Trigonal Cs2MnCuI6 from first principles

Cs2MnCuI6 was built from Cs2MnNiI6 (P-3m1; itself made from CsMnI3 by substitution) by replacing Ni by Cu.

Structure relaxed by PBE in the program VASP. Relaxed separately: the machine-learned potential PET-OMat-S.

Computing times, on virtual CPUs of a shared server
Method | k-points | One run
PBE (VASP) | 5×5×5 | 3.1 min on 12 CPUs
PET-OMat-S | n/a | under 1 s on 1 CPU
One run is the wall time to compute the 10-atom cell from scratch, at fixed geometry with those k-points, plus any analysis of its bands, orbitals and charges, which differs between methods.

A machine-learned potential finds that this structure, once disturbed, distorts and gains at least 10 meV per atom. The density of states is a broadened average over interpolated bands, and can be 20% or more from the value at the Fermi level itself. PBE often misses the gap of magnetic compounds like this one. The formation energy's elemental references include the I2 molecule and antiferromagnetic fcc Mn. Bulk Cs2MnCuI6 was computed with one antiparallel order, which can lower its symmetry. At its relaxed geometry under PBE, the parallel order ends within 15 meV per magnetic atom, so the true order is left open.

{"space_group": "P-3m1 (No. 164)", "abc_angstrom": [8.203, 8.203, 6.909], "angles": [90, 90, 120], "sites": [["Mn", "1b", 0, 0, 0.5], ["Cu", "1a", 0, 0, 0], ["I", "6i", 0.1602, 0.3203, 0.2509], ["Cs", "2d", 0.6667, 0.3333, 0.2557]]}

Formation energy (eV/atom): PBE gives −0.905, PET-OMat-S gives −0.914
Spin moment per atom (μB): PBE gives 0.40
Volume per atom (Å³): PBE gives 40.26, PET-OMat-S gives 40.11
Density of states at E_F (states/eV per atom): PBE gives 0.49

It has no band gap in PBE, and the states at the Fermi level are mainly I p and Cu d.

At 0 K, PET-OMat-S finds it unstable, with imaginary vibration at the zone centre (down to 35i cm⁻¹).